Computed properties of Be2Zn3S4Se (R3m)

Be2Zn3S4Se was built from Cd2Zn3S4Se (R3m; itself made from ZnS by substitution) by replacing Cd by Be.

How was it computed?
The DFT code relaxed the cell in PBEsol, with the DFT code's soft PAW datasets, plane waves to 420 eV, Gaussian smearing of 0.02 eV. That geometry also served for the hybrid HSEsol. A copy was also relaxed with the machine-learned potential PET-MAD-S 1.6+D3(BJ).

Computing times, on virtual CPUs of a shared Intel Xeon (Granite Rapids) server
Method | k-points | One run
PBEsol | 8×8×8 | 1.9 min on 1 CPU
r2SCAN | 8×8×8 | 84 s on 1 CPU
HSEsol | 5×5×5 | 5 min on 2 CPUs
PET-MAD-S 1.6+D3(BJ) | n/a | under 1 s on 1 CPU
One run is the wall time to compute the 10-atom cell from scratch, at fixed geometry with those k-points, plus any analysis of its bands, orbitals and charges, which differs between methods.

The formation energy's elemental references include the S8 molecule.

What does the calculation predict?
Band gap (eV): PBEsol gives 2.06, HSEsol gives 3.19
Formation energy (eV/atom): PBEsol gives −0.843, PET-MAD-S 1.6+D3(BJ) gives −1.048
Volume per atom (Å³): PBEsol gives 17.76, PET-MAD-S 1.6+D3(BJ) gives 17.80
Mean static permittivity: PBEsol gives 8.7
Bulk modulus (GPa): PBEsol gives 80, PET-MAD-S 1.6+D3(BJ) gives 80
Harmonic-mean electron mass (m_e): PBEsol gives 0.210

In PBEsol the gap is direct; the valence edge is mainly Se p; the conduction edge is mainly Zn s and S s.

What is known of its stability?
At 0 K, PBEsol finds no imaginary vibration at the zone centre.

Where are the atoms?
data_Be2Zn3S4Se
_symmetry_space_group_name_H-M 'R3m'
_symmetry_Int_Tables_number 160
_cell_length_a 3.68
_cell_length_b 3.68
_cell_length_c 45.429
_cell_angle_alpha 90
_cell_angle_beta 90
_cell_angle_gamma 120
loop_
_atom_site_label
_atom_site_fract_x
_atom_site_fract_y
_atom_site_fract_z
S1 0 0 0.682
S2 0 0 0.0851
S3 0 0 0.4776
S4 0 0 0.9561
Zn1 0 0 0.7329
Zn2 0 0 0.5282
Zn3 0 0 0.2708
Se1 0 0 0.2177
Be1 0 0 0.1309
Be2 0 0 0.0019

Be has 4 S at 2.08 to 2.21 Å.